Relaxed structures: TiMoS2Te2

Biaxial strain was applied to TiMoS2Te2 in the (0001) plane. Positive strain is tensile. Indices refer to the conventional cell of the ordered crystal (P-6m2). The atoms and the rest of the lattice relaxed, so that the only stress is the imposed one.

TiMoS2Te2 (P-6m2), +0.75% biaxial strain in the (0001) plane, spin-polarized, relaxed in rev-vdW-DF2 (VASP):
{"group": "P-6m2", "cell": {"a": 3.461, "c": 12.634}, "sites": [["Mo", "1d", "1/3", "2/3", 0.5], ["S", "2h", "1/3", "2/3", 0.1161], ["Te", "2g", 0, 0, 0.354], ["Ti", "1a", 0, 0, 0]]}

TiMoS2Te2 (P-6m2), +1.5% biaxial strain in the (0001) plane, spin-polarized, relaxed in rev-vdW-DF2 (VASP):
{"group": "P-6m2", "cell": {"a": 3.487, "c": 12.575}, "sites": [["Mo", "1d", "1/3", "2/3", 0.5], ["S", "2h", "1/3", "2/3", 0.1161], ["Te", "2g", 0, 0, 0.3542], ["Ti", "1a", 0, 0, 0]]}

TiMoS2Te2 (P-6m2), +2.25% biaxial strain in the (0001) plane, spin-polarized, relaxed in rev-vdW-DF2 (VASP):
{"group": "P-6m2", "cell": {"a": 3.513, "c": 12.524}, "sites": [["Mo", "1d", "1/3", "2/3", 0.5], ["S", "2h", "1/3", "2/3", 0.116], ["Te", "2g", 0, 0, 0.3545], ["Ti", "1a", 0, 0, 0]]}

TiMoS2Te2 (P-6m2), +2.25% biaxial strain in the (0001) plane, other dimensions held, spin-polarized, relaxed in rev-vdW-DF2 (VASP):
{"group": "P-6m2", "cell": {"a": 3.513, "c": 12.702}, "sites": [["Mo", "1d", "1/3", "2/3", 0.5], ["S", "2h", "1/3", "2/3", 0.1147], ["Te", "2g", 0, 0, 0.3563], ["Ti", "1a", 0, 0, 0]]}
